Crystal record: LaPtCuIn2 (P4/nmm)

This crystal was built from LaPtPdAl2 (P4/nmm) by replacing Al by In, then replacing Pd by Cu.

Method
The geometry is from PBEsol (VASP, 500 eV cutoff) under symmetry constraints. Values from the machine-learned potential PET-OMat-S follow a separate relaxation.

Computing times, on virtual CPUs of a shared Intel Xeon server
Method | k-points | One run
PBEsol (VASP) | 7×7×3 | not given
r2SCAN (GPAW) | 7×7×3 | 12 min on 8 CPUs
PET-OMat-S | n/a | under 1 s on 1 CPU
One run is the wall time to compute the 10-atom cell from scratch, at fixed geometry with those k-points, plus any analysis of its bands, orbitals and charges, which differs between methods.

A machine-learned potential finds that this structure, once disturbed, distorts and gains at least 21 meV per atom. In a related crystal, the density of states at E_F still moved on a denser k-mesh. The density of states is a broadened average over interpolated bands, and can be 20% or more from the value at the Fermi level itself.

Structure
The crystal is tetragonal (P4/nmm). Its primitive cell in extended XYZ format, in Å:
10
Lattice="3.1379 0 3.1379 3.1379 0 -3.1379 0 11.0096 0" pbc="T T T"
In 0 5.505 0
In 3.138 5.505 0
In 1.569 9.717 1.569
In 1.569 1.293 -1.569
Cu 0 0 0
Cu 3.138 0 0
La 1.569 2.732 1.569
La 1.569 8.277 -1.569
Pt 1.569 7.087 1.569
Pt 1.569 3.922 -1.569

Properties
Property | Method and value
Formation energy (eV/atom) | PBEsol gives −0.538, PET-OMat-S gives −0.547
Volume per atom (Å³) | PBEsol gives 21.68, PET-OMat-S gives 22.64
Density of states at E_F (states/eV per atom) | PBEsol gives 0.66

It has no band gap in PBEsol.

Stability
At 0 K, PET-OMat-S finds it unstable, with imaginary vibration at the zone centre (down to 41i cm⁻¹).